Computed properties of HfZrCGe (P-6m2)

The starting structure is a calculated one from the Open Quantum Materials Database.

Method
The DFT code relaxed the cell in r2SCAN, with the DFT code's soft PAW datasets, plane waves to 500 eV, Gaussian smearing of 0.1 eV. A copy was also relaxed with the hybrid HSE06.

Computing times, on virtual CPUs of a shared AMD EPYC server
Method | k-points | One run
r2SCAN | 14×14×3 | 93 s on 1 CPU
r2SCAN+SOC | 14×14×3 | 80 s on 2 CPUs
HSE06 | 11×11×3 | 48 s on 8 CPUs
HISS | 11×11×3 | 43 s on 8 CPUs
One run is the wall time to compute the 8-atom cell from scratch, at fixed geometry with those k-points, plus any analysis of its bands, orbitals and charges, which differs between methods.

The formation energy's elemental references include diamond-cubic C. The resistivity is only the part that phonons cause in a perfect, ordered crystal, by the Boltzmann equation with harmonic phonons and no thermal expansion. In tests, half of 74 compounds measured 1.1 to 2 times r2SCAN's value, or 1.2 to 2.1 times PBEsol's, in part from their defects. A quarter measured more, carbides often several times as much, and a few about a third less than was computed. Spin-orbit coupling is left out, and can matter with Hf: in tests with Ta, W, Re, Ir and Pt, leaving it out put the resistivity 4 to 36% low. The mean over directions is the inverse of the mean conductivity, and is near a polycrystal's value. HSE06 tends to make a metal's bands too wide and its moments too large, so a GGA is often nearer to measurement.

Properties
Formation energy (eV/atom): r2SCAN gives −0.928, HSE06 gives −0.927
Volume per atom (Å³): r2SCAN gives 16.19, HSE06 gives 16.11
Resistivity from phonons at 300 K (mean over directions), in μΩ cm: r2SCAN gives 34.7

It has no band gap in r2SCAN, and the states at the Fermi level are mainly Zr d and Hf d. It has none in HSE06 or HISS either. PBEsol in a DFT program disagrees on the resistivity from phonons at 300 K (mean over directions), giving 24.4 μΩ cm.

Stability
At 0 K, r2SCAN finds no imaginary vibration in a supercell of 400 atoms.

Structure
data_HfZrCGe
_symmetry_space_group_name_H-M 'P-6m2'
_symmetry_Int_Tables_number 187
_cell_length_a 3.318
_cell_length_b 3.318
_cell_length_c 13.59
_cell_angle_alpha 90
_cell_angle_beta 90
_cell_angle_gamma 120
loop_
_atom_site_label
_atom_site_fract_x
_atom_site_fract_y
_atom_site_fract_z
C1 0.3333 0.6667 0.2554
Ge1 0.6667 0.3333 0
Ge2 0 0 0.5
Zr1 0 0 0.159
Hf1 0.6667 0.3333 0.3449